Crystal record: Cs2Pd2CoS4 (Fmmm)

The starting structure is a calculated one, made by putting other elements into a structure from the Materials Project or the Crystallography Open Database and relaxing it with the learned potential PET-OMat.

Method
Our DFT code relaxed the cell in HSE06, with our DFT code's soft PAW datasets, plane waves to 420 eV, Gaussian smearing of 0.02 eV, and energies, forces and stresses corrected to twice the k-points along each axis by r2SCAN's change. A copy was also relaxed with r2SCAN (our DFT code).

Computing times, on virtual CPUs of a shared AMD EPYC server
Method | k-points | One run
HSE06 (our DFT code) | 4×4×4 | 67 s on 4 CPUs
r2SCAN (our DFT code) | 6×6×6 | 2.2 min on 1 CPU
r2SCAN+rVV10 (our DFT code) | 6×6×6 | 40 s on 2 CPUs
r2SCAN0 (our DFT code) | 3×3×3 | 84 s on 2 CPUs
PBEsol+DMFT (w2dynamics) | 6×6×6 | not given
One run is the wall time to compute the 9-atom cell from scratch, at fixed geometry with those k-points, plus any analysis of its bands, orbitals and charges, which differs between methods. Semilocal runs correct the energies, forces and stresses of HSE06 (our DFT code) and r2SCAN0 (our DFT code) for a coarse k-mesh, and a single run's time leaves them out. DMFT's k-points and times are for primitive cells, which can have fewer atoms, and one run covers its bands and all the iterations of its loop.

The formation energy's elemental references include the S8 molecule. Bulk Cs2Pd2CoS4 was computed with parallel spins. At its relaxed geometry under PBEsol, the lower of two antiparallel starts ends within 15 meV per magnetic atom, so the true order is left open.

Structure
The crystal is orthorhombic (Fmmm). Its primitive cell in extended XYZ format, in Å:
9
Lattice="0 5.1323 7.4302 3.1704 0 7.4302 3.1704 5.1323 0" pbc="T T T"
S 3.17 1.666 8.915
S 3.17 8.598 5.946
S 3.17 8.598 8.915
S 3.17 1.666 5.946
Co 0 0 0
Pd 1.585 2.566 0
Pd 1.585 2.566 7.43
Cs 3.17 5.132 5.018
Cs 3.17 5.132 9.842

Properties
Property | Method and value
Band gap (eV) | HSE06 gives 1.91, r2SCAN gives 0.59
Formation energy (eV/atom) | HSE06 gives −0.938, r2SCAN gives −0.889
Spin moment per atom (μB) | HSE06 gives 0.11, r2SCAN gives 0.11
Volume per atom (Å³) | HSE06 gives 26.87, r2SCAN gives 26.37

r2SCAN0 typically makes a semiconductor's gap 0.7 eV too wide. The hybrid r2SCAN0 in our DFT code disagrees on the band gap, giving 2.86 eV. LDA+U in the program VASP disagrees on the spin moment per atom, giving 0.33 μB. Local-orbital PBEsol in the program CP2K has no result, as it didn't converge within the allowed steps. Dynamical mean-field theory (PBEsol+DMFT in w2dynamics; U = 7.3 eV and J = 0.88 eV on Co d; U = 5.1 eV and J = 0.7 eV on Pd d; a static U of 3 eV on S p) describes the paramagnet at 600 K. Such results depend on U and J, and a gap is typically 0.6 eV off. The paramagnet is an insulator, whose states are 81% Co and Pd d just below the gap and 44% just above. It has a gap of about 0.6 eV and unscreened d moments of up to 1.1 μB.

Stability
At 0 K, HSE06 finds no imaginary vibration at the zone centre.